Relaxed structures: BaSr

In BaSr, every Sr atom was replaced by Ca or Y. Each began in the structure of BaSr, and the atoms and the lattice relaxed within its symmetry.

BaSr (P63/mmc), relaxed in WC (GPAW):
{"group": "P6_3/mmc", "cell": {"a": 4.265, "c": 14.025}, "sites": [["Ba", "2c", "1/3", "2/3", 0.25], ["Sr", "2a", 0, 0, 0]]}

BaSr (P63/mmc), relaxed in r2SCAN+SOC (our DFT code):
{"group": "P6_3/mmc", "cell": {"a": 4.401, "c": 14.53}, "sites": [["Ba", "2c", "1/3", "2/3", 0.25], ["Sr", "2a", 0, 0, 0]]}

BaSr (P63/mmc), relaxed in MS-B86bl (VASP):
{"group": "P6_3/mmc", "cell": {"a": 4.463, "c": 14.669}, "sites": [["Ba", "2c", "1/3", "2/3", 0.25], ["Sr", "2a", 0, 0, 0]]}

BaCa (P63/mmc), relaxed in r2SCAN (our DFT code):
{"group": "P6_3/mmc", "cell": {"a": 4.188, "c": 13.878}, "sites": [["Ba", "2c", "1/3", "2/3", 0.25], ["Ca", "2a", 0, 0, 0]]}

BaCa (P63/mmc), relaxed in PBEsol (our DFT code):
{"group": "P6_3/mmc", "cell": {"a": 4.068, "c": 13.419}, "sites": [["Ba", "2c", "1/3", "2/3", 0.25], ["Ca", "2a", 0, 0, 0]]}

BaCa (P63/mmc), relaxed in WC (GPAW):
{"group": "P6_3/mmc", "cell": {"a": 4.079, "c": 13.429}, "sites": [["Ba", "2c", "1/3", "2/3", 0.25], ["Ca", "2a", 0, 0, 0]]}

BaCa (P63/mmc), relaxed in r2SCAN+SOC (our DFT code):
{"group": "P6_3/mmc", "cell": {"a": 4.188, "c": 13.875}, "sites": [["Ba", "2c", "1/3", "2/3", 0.25], ["Ca", "2a", 0, 0, 0]]}

BaCa (P63/mmc), relaxed in MS-B86bl (VASP):
{"group": "P6_3/mmc", "cell": {"a": 4.249, "c": 13.983}, "sites": [["Ba", "2c", "1/3", "2/3", 0.25], ["Ca", "2a", 0, 0, 0]]}

BaY (P63/mmc), relaxed in r2SCAN (our DFT code):
{"group": "P6_3/mmc", "cell": {"a": 3.863, "c": 13.261}, "sites": [["Ba", "2c", "1/3", "2/3", 0.25], ["Y", "2a", 0, 0, 0]]}

BaY (P63/mmc), relaxed in PBEsol (our DFT code):
{"group": "P6_3/mmc", "cell": {"a": 3.764, "c": 12.742}, "sites": [["Ba", "2c", "1/3", "2/3", 0.25], ["Y", "2a", 0, 0, 0]]}

BaY (P63/mmc), relaxed in WC (GPAW):
{"group": "P6_3/mmc", "cell": {"a": 3.779, "c": 12.765}, "sites": [["Ba", "2c", "1/3", "2/3", 0.25], ["Y", "2a", 0, 0, 0]]}

BaY (P63/mmc), relaxed in r2SCAN+SOC (our DFT code):
{"group": "P6_3/mmc", "cell": {"a": 3.863, "c": 13.257}, "sites": [["Ba", "2c", "1/3", "2/3", 0.25], ["Y", "2a", 0, 0, 0]]}

BaY (P63/mmc), relaxed in MS-B86bl (VASP):
{"group": "P6_3/mmc", "cell": {"a": 3.894, "c": 13.236}, "sites": [["Ba", "2c", "1/3", "2/3", 0.25], ["Y", "2a", 0, 0, 0]]}

BaCa (P63/mmc), held on the lattice of BaSr, relaxed in r2SCAN (our DFT code):
{"group": "P6_3/mmc", "cell": {"a": 4.401, "c": 14.532}, "sites": [["Ba", "2c", "1/3", "2/3", 0.25], ["Ca", "2a", 0, 0, 0]]}

BaCa (P63/mmc), held on the lattice of BaSr, relaxed in PBEsol (our DFT code):
{"group": "P6_3/mmc", "cell": {"a": 4.258, "c": 14.024}, "sites": [["Ba", "2c", "1/3", "2/3", 0.25], ["Ca", "2a", 0, 0, 0]]}

BaCa (P63/mmc), held on the lattice of BaSr, relaxed in WC (GPAW):
{"group": "P6_3/mmc", "cell": {"a": 4.265, "c": 14.025}, "sites": [["Ba", "2c", "1/3", "2/3", 0.25], ["Ca", "2a", 0, 0, 0]]}

BaCa (P63/mmc), held on the lattice of BaSr, relaxed in r2SCAN+SOC (our DFT code):
{"group": "P6_3/mmc", "cell": {"a": 4.401, "c": 14.53}, "sites": [["Ba", "2c", "1/3", "2/3", 0.25], ["Ca", "2a", 0, 0, 0]]}

BaCa (P63/mmc), held on the lattice of BaSr, relaxed in MS-B86bl (VASP):
{"group": "P6_3/mmc", "cell": {"a": 4.463, "c": 14.67}, "sites": [["Ba", "2c", "1/3", "2/3", 0.25], ["Ca", "2a", 0, 0, 0]]}
